Relaxed structures: Sr3Ca2Sb3

In Sr3Ca2Sb3, one Ca atom in 8 was replaced by Sc or Ba. All runs used one cell of 32 atoms, in which the atoms and the lattice relaxed.

Sr3Ca2Sb3 (P63/mcm), relaxed in r2SCAN+SOC:
{"group": "P6_3/mcm", "cell": {"a": 9.424, "c": 7.145}, "sites": [["Ca", "4d", "1/3", "2/3", 0], ["Sb", "6g", 0, 0.3918, 0.25], ["Sr", "6g", 0, 0.2567, 0.75]]}

Sc substituting for Ca in Sr3Ca2Sb3 (P63/mcm), 1 in 8, relaxed in r2SCAN:
{"group": "P312", "cell": {"a": 9.375, "c": 14.217}, "sites": [["Ca", "1d", "1/3", "2/3", 0.5], ["Ca", "1e", "2/3", "1/3", 0], ["Ca", "1f", "2/3", "1/3", 0.5], ["Ca", "2h", "1/3", "2/3", 0.2471], ["Ca", "2i", "2/3", "1/3", 0.2504], ["Sb", "6l", 0.0118, 0.401, 0.8818], ["Sb", "6l", 0.3959, 0.002, 0.3728], ["Sc", "1c", "1/3", "2/3", 0], ["Sr", "6l", 0.0014, 0.2533, 0.625], ["Sr", "6l", 0.2547, 0.0034, 0.1241]]}

Sc substituting for Ca in Sr3Ca2Sb3 (P63/mcm), 1 in 8, relaxed in PBEsol:
{"group": "P312", "cell": {"a": 9.281, "c": 13.897}, "sites": [["Ca", "1d", "1/3", "2/3", 0.5], ["Ca", "1e", "2/3", "1/3", 0], ["Ca", "1f", "2/3", "1/3", 0.5], ["Ca", "2h", "1/3", "2/3", 0.2468], ["Ca", "2i", "2/3", "1/3", 0.2495], ["Sb", "6l", 0.0119, 0.4016, 0.8818], ["Sb", "6l", 0.396, 0.0018, 0.3729], ["Sc", "1c", "1/3", "2/3", 0], ["Sr", "6l", 0.0014, 0.2537, 0.6253], ["Sr", "6l", 0.2548, 0.0036, 0.1241]]}

Sc substituting for Ca in Sr3Ca2Sb3 (P63/mcm), 1 in 8, relaxed in r2SCAN+SOC:
{"group": "P312", "cell": {"a": 9.375, "c": 14.213}, "sites": [["Ca", "1d", "1/3", "2/3", 0.5], ["Ca", "1e", "2/3", "1/3", 0], ["Ca", "1f", "2/3", "1/3", 0.5], ["Ca", "2h", "1/3", "2/3", 0.247], ["Ca", "2i", "2/3", "1/3", 0.2503], ["Sb", "6l", 0.0116, 0.4008, 0.8817], ["Sb", "6l", 0.3958, 0.002, 0.3728], ["Sc", "1c", "1/3", "2/3", 0], ["Sr", "6l", 0.0014, 0.2534, 0.625], ["Sr", "6l", 0.2549, 0.0033, 0.1241]]}

Ba substituting for Ca in Sr3Ca2Sb3 (P63/mcm), 1 in 8, relaxed in r2SCAN:
{"group": "P312", "cell": {"a": 9.468, "c": 14.464}, "sites": [["Ba", "1c", "1/3", "2/3", 0], ["Ca", "1d", "1/3", "2/3", 0.5], ["Ca", "1e", "2/3", "1/3", 0], ["Ca", "1f", "2/3", "1/3", 0.5], ["Ca", "2h", "1/3", "2/3", 0.2554], ["Ca", "2i", "2/3", "1/3", 0.2515], ["Sb", "6l", 0.0014, 0.3917, 0.377], ["Sb", "6l", 0.3952, 0.0076, 0.8683], ["Sr", "6l", 0.0007, 0.2564, 0.1309], ["Sr", "6l", 0.2584, 0.0012, 0.6241]]}

Ba substituting for Ca in Sr3Ca2Sb3 (P63/mcm), 1 in 8, relaxed in PBEsol:
{"group": "P312", "cell": {"a": 9.365, "c": 14.145}, "sites": [["Ba", "1c", "1/3", "2/3", 0], ["Ca", "1d", "1/3", "2/3", 0.5], ["Ca", "1e", "2/3", "1/3", 0], ["Ca", "1f", "2/3", "1/3", 0.5], ["Ca", "2h", "1/3", "2/3", 0.2547], ["Ca", "2i", "2/3", "1/3", 0.2518], ["Sb", "6l", 0.0012, 0.3928, 0.3768], ["Sb", "6l", 0.3961, 0.0074, 0.8684], ["Sr", "6l", 0.0007, 0.2558, 0.1291], ["Sr", "6l", 0.2573, 0.0011, 0.624]]}

Ba substituting for Ca in Sr3Ca2Sb3 (P63/mcm), 1 in 8, relaxed in r2SCAN+SOC:
{"group": "P312", "cell": {"a": 9.467, "c": 14.467}, "sites": [["Ba", "1c", "1/3", "2/3", 0], ["Ca", "1d", "1/3", "2/3", 0.5], ["Ca", "1e", "2/3", "1/3", 0], ["Ca", "1f", "2/3", "1/3", 0.5], ["Ca", "2h", "1/3", "2/3", 0.2554], ["Ca", "2i", "2/3", "1/3", 0.2515], ["Sb", "6l", 0.0014, 0.3917, 0.377], ["Sb", "6l", 0.3953, 0.0076, 0.8683], ["Sr", "6l", 0.0007, 0.2562, 0.1308], ["Sr", "6l", 0.2583, 0.0012, 0.624]]}
